Relaxed structures: Zn3In2O6

One point defect at a time was put into Zn3In2O6: O vacancy (site 6 of 6); In vacancy (6-fold site). The perfect cell has 33 atoms. Its lattice was held, and the atoms relaxed.

A neutral O vacancy (site 6 of 6) in Zn3In2O6 (R3m), 33-atom cell, relaxed in PBEsol (Quantum ESPRESSO):
32
Lattice="-5.1029 -2.9462 0 -5.1029 2.9462 0 1.701 -0.9821 -13.8838" pbc="T T T"
O -6.804 -0.026 -12.91
O -3.379 0.013 -12.91
O -0.031 0.018 -12.907
Zn -6.795 -0.002 -10.935
Zn -3.396 -0.007 -10.935
Zn -0.018 0.01 -10.933
O -5.099 -0.979 -10.371
O -1.702 -0.987 -10.371
O -3.407 1.967 -10.401
In -5.101 -0.981 -8.161
In -1.701 -0.984 -8.161
O -6.803 -0.002 -8.173
O -3.4 0 -8.173
O -0.003 0.002 -8.175
In -3.404 1.965 -8.222
O -5.102 -0.983 -5.956
O -1.7 -0.983 -5.956
O -3.402 1.964 -6.02
Zn -6.831 -0.017 -5.425
Zn -3.401 0.032 -5.425
Zn 0.029 -0.017 -5.425
O -6.835 -0.02 -3.446
O -3.4 0.036 -3.446
O 0.036 -0.021 -3.446
Zn -5.101 -0.985 -3.011
Zn -1.698 -0.982 -3.011
Zn -3.399 1.962 -2.702
O -5.104 -0.985 -1.038
O -1.699 -0.979 -1.038
In -6.792 0.009 -0.057
In -3.404 -0.015 -0.057
In -0.02 0.012 -0.039
